Tetragonal ZnPb2O3 from first principles

ZnPb2O3 was derived from MgSn2O3 (P4/nmm; itself made from SnO by substitution) by replacing Mg by Zn, then replacing Sn by Pb.

Method
VASP relaxed the cell in rev-vdW-DF2, with PBE PAW potentials (O, Zn, Pb_d), a 520 eV cutoff, Gaussian smearing of 0.1 eV. That geometry also served for r2SCAN (VASP).

Computing times, on virtual CPUs of a shared server
Method | k-points | One run
rev-vdW-DF2 (VASP) | 8×8×2 | 2.6 min on 8 CPUs
r2SCAN (VASP) | 8×8×2 | 7 min on 4 CPUs
One run is the wall time to compute the 12-atom cell from scratch, at fixed geometry with those k-points, plus any analysis of its bands, orbitals and charges, which differs between methods.

Spin-orbit coupling is left out of the properties listed below, though the crystal holds Pb.

Structure
The crystal is tetragonal (P4/nmm). Its primitive cell in POSCAR format:
ZnPb2O3
1.0
4.0183 0 0
0 4.0183 0
0 0 14.0643
O Zn Pb
6 2 4
Direct
0.5 0.5 0.8195
0 0 0.8195
0.5 0.5 0.1805
0 0 0.1805
0.5 0.5 0.5
0 0 0.5
0.5 0 0.5179
0 0.5 0.4821
0 0.5 0.9046
0.5 0 0.0954
0 0.5 0.2654
0.5 0 0.7346

Zn has 4 O at 2.02 Å; Pb has 4 O at 2.34 Å.

Properties
Property | Method and value
Band gap (eV) | rev-vdW-DF2 gives 0.54, r2SCAN gives 0.91
Formation energy (eV/atom) | rev-vdW-DF2 gives −1.220
Volume per atom (Å³) | rev-vdW-DF2 gives 18.92

In rev-vdW-DF2 the gap is indirect; the valence edge is mainly O p and Zn d.